Relaxed structures: AlIn4GaTe3Se3

Biaxial strain was applied to a sheet of AlIn4GaTe3Se3 in its plane. Positive strain is tensile. Only the atoms relaxed in the strained cells.

A sheet of AlIn4GaTe3Se3, relaxed in PBE (CP2K):
12
Lattice="7.2003 -0.0219 0 -3.589 6.2421 0 0 0 18.564" pbc="T T F"
Te 2.516 4.334 6.471
Se 2.207 0.008 6.729
Se -1.088 1.921 6.729
In 3.633 2.036 7.79
In -0.034 4.164 7.79
Ga 0.031 0.053 8.081
In 3.598 2.136 10.586
In 0.071 4.184 10.586
Al 3.591 6.186 10.652
Se 2.497 4.3 11.773
Te 2.282 0.017 12.023
Te -1.117 1.99 12.023

A sheet of AlIn4GaTe3Se3, -1.5% biaxial strain in its plane, relaxed in r2SCAN (VASP):
12
Lattice="7.0037 -0.0193 0 -3.4893 6.0727 0 0 0 18.564" pbc="T T F"
Te 2.443 4.208 6.478
Se 2.158 0.011 6.731
Se -1.061 1.88 6.731
In 3.536 1.982 7.825
In -0.032 4.054 7.825
Ga 0.032 0.055 8.053
In 3.501 2.074 10.58
In 0.065 4.069 10.58
Al 3.496 6.022 10.616
Se 2.427 4.18 11.761
Te 2.224 0.016 12.026
Te -1.088 1.939 12.026

A sheet of AlIn4GaTe3Se3, -1.5% biaxial strain in its plane, relaxed in PBEsol (GPAW):
12
Lattice="6.916 -0.02 0 -3.4464 5.9961 0 0 0 18.564" pbc="T T F"
Te 2.411 4.153 6.476
Se 2.138 0.01 6.707
Se -1.051 1.862 6.707
In 3.493 1.956 7.84
In -0.033 4.003 7.84
Ga 0.032 0.055 8.052
In 3.456 2.046 10.572
In 0.063 4.015 10.572
Al 3.453 5.947 10.606
Se 2.391 4.118 11.788
Te 2.202 0.014 12.036
Te -1.079 1.919 12.036

A sheet of AlIn4GaTe3Se3, -1.5% biaxial strain in its plane, relaxed in PBE (CP2K):
12
Lattice="7.0924 -0.0218 0 -3.5354 6.1485 0 0 0 18.564" pbc="T T F"
Te 2.471 4.256 6.438
Se 2.187 0.008 6.694
Se -1.077 1.903 6.694
In 3.579 2.007 7.812
In -0.031 4.103 7.812
Ga 0.03 0.052 8.034
In 3.544 2.101 10.601
In 0.068 4.12 10.601
Al 3.54 6.097 10.625
Se 2.463 4.242 11.804
Te 2.24 0.015 12.058
Te -1.097 1.953 12.058

A sheet of AlIn4GaTe3Se3, -0.75% biaxial strain in its plane, relaxed in r2SCAN (VASP):
12
Lattice="7.0571 -0.0194 0 -3.5158 6.119 0 0 0 18.564" pbc="T T F"
Te 2.462 4.241 6.495
Se 2.176 0.011 6.746
Se -1.07 1.895 6.746
In 3.563 1.996 7.823
In -0.033 4.084 7.823
Ga 0.034 0.058 8.056
In 3.527 2.09 10.582
In 0.066 4.1 10.582
Al 3.522 6.066 10.615
Se 2.446 4.213 11.746
Te 2.238 0.016 12.009
Te -1.096 1.952 12.009

A sheet of AlIn4GaTe3Se3, -0.75% biaxial strain in its plane, relaxed in PBEsol (GPAW):
12
Lattice="6.9687 -0.0202 0 -3.4727 6.0418 0 0 0 18.564" pbc="T T F"
Te 2.429 4.184 6.492
Se 2.156 0.01 6.722
Se -1.06 1.877 6.722
In 3.52 1.97 7.839
In -0.034 4.034 7.839
Ga 0.033 0.057 8.053
In 3.482 2.063 10.574
In 0.065 4.046 10.574
Al 3.478 5.99 10.604
Se 2.41 4.151 11.774
Te 2.217 0.015 12.019
Te -1.087 1.932 12.019

A sheet of AlIn4GaTe3Se3, -0.75% biaxial strain in its plane, relaxed in PBE (CP2K):
12
Lattice="7.1464 -0.022 0 -3.5624 6.1953 0 0 0 18.564" pbc="T T F"
Te 2.498 4.303 6.456
Se 2.189 0.008 6.714
Se -1.078 1.905 6.714
In 3.606 2.022 7.791
In -0.032 4.134 7.791
Ga 0.031 0.053 8.081
In 3.571 2.118 10.583
In 0.069 4.151 10.583
Al 3.565 6.14 10.654
Se 2.476 4.265 11.787
Te 2.267 0.016 12.038
Te -1.111 1.977 12.038

A sheet of AlIn4GaTe3Se3, +0.75% biaxial strain in its plane, relaxed in r2SCAN (VASP):
12
Lattice="7.1637 -0.0197 0 -3.569 6.2114 0 0 0 18.564" pbc="T T F"
Te 2.499 4.304 6.527
Se 2.212 0.011 6.775
Se -1.088 1.926 6.775
In 3.618 2.024 7.821
In -0.036 4.146 7.821
Ga 0.037 0.063 8.057
In 3.58 2.123 10.586
In 0.069 4.162 10.586
Al 3.573 6.155 10.612
Se 2.484 4.279 11.716
Te 2.268 0.016 11.978
Te -1.111 1.977 11.978

A sheet of AlIn4GaTe3Se3, +0.75% biaxial strain in its plane, relaxed in PBEsol (GPAW):
12
Lattice="7.074 -0.0205 0 -3.5252 6.1331 0 0 0 18.564" pbc="T T F"
Te 2.465 4.246 6.524
Se 2.191 0.01 6.753
Se -1.078 1.908 6.753
In 3.573 1.998 7.837
In -0.036 4.094 7.837
Ga 0.035 0.06 8.055
In 3.534 2.097 10.577
In 0.069 4.108 10.577
Al 3.528 6.077 10.601
Se 2.447 4.215 11.745
Te 2.247 0.015 11.987
Te -1.101 1.959 11.987

A sheet of AlIn4GaTe3Se3, +0.75% biaxial strain in its plane, relaxed in PBE (CP2K):
12
Lattice="7.2544 -0.0223 0 -3.6162 6.2889 0 0 0 18.564" pbc="T T F"
Te 2.533 4.363 6.485
Se 2.228 0.007 6.745
Se -1.098 1.938 6.745
In 3.66 2.05 7.791
In -0.034 4.195 7.791
Ga 0.031 0.054 8.077
In 3.625 2.154 10.59
In 0.073 4.216 10.59
Al 3.618 6.231 10.647
Se 2.517 4.336 11.758
Te 2.295 0.017 12.007
Te -1.123 2.002 12.007

A sheet of AlIn4GaTe3Se3, +1.5% biaxial strain in its plane, relaxed in r2SCAN (VASP):
12
Lattice="7.2171 -0.0198 0 -3.5955 6.2577 0 0 0 18.564" pbc="T T F"
Te 2.517 4.336 6.542
Se 2.23 0.011 6.79
Se -1.096 1.942 6.79
In 3.645 2.039 7.819
In -0.036 4.176 7.819
Ga 0.039 0.067 8.06
In 3.606 2.139 10.587
In 0.069 4.192 10.587
Al 3.599 6.199 10.611
Se 2.503 4.311 11.7
Te 2.282 0.015 11.963
Te -1.119 1.989 11.963

A sheet of AlIn4GaTe3Se3, +1.5% biaxial strain in its plane, relaxed in PBEsol (GPAW):
12
Lattice="7.1266 -0.0206 0 -3.5514 6.1788 0 0 0 18.564" pbc="T T F"
Te 2.483 4.276 6.539
Se 2.209 0.01 6.769
Se -1.087 1.923 6.769
In 3.6 2.012 7.836
In -0.037 4.124 7.836
Ga 0.036 0.062 8.055
In 3.56 2.113 10.579
In 0.07 4.139 10.579
Al 3.554 6.121 10.6
Se 2.466 4.248 11.73
Te 2.262 0.015 11.971
Te -1.108 1.972 11.971

A sheet of AlIn4GaTe3Se3, +1.5% biaxial strain in its plane, relaxed in PBE (CP2K):
12
Lattice="7.3084 -0.0225 0 -3.6431 6.3357 0 0 0 18.564" pbc="T T F"
Te 2.552 4.396 6.5
Se 2.244 0.007 6.759
Se -1.106 1.952 6.759
In 3.688 2.065 7.786
In -0.036 4.227 7.786
Ga 0.032 0.055 8.085
In 3.652 2.17 10.589
In 0.074 4.248 10.589
Al 3.644 6.276 10.652
Se 2.536 4.368 11.743
Te 2.312 0.017 11.992
Te -1.131 2.016 11.992
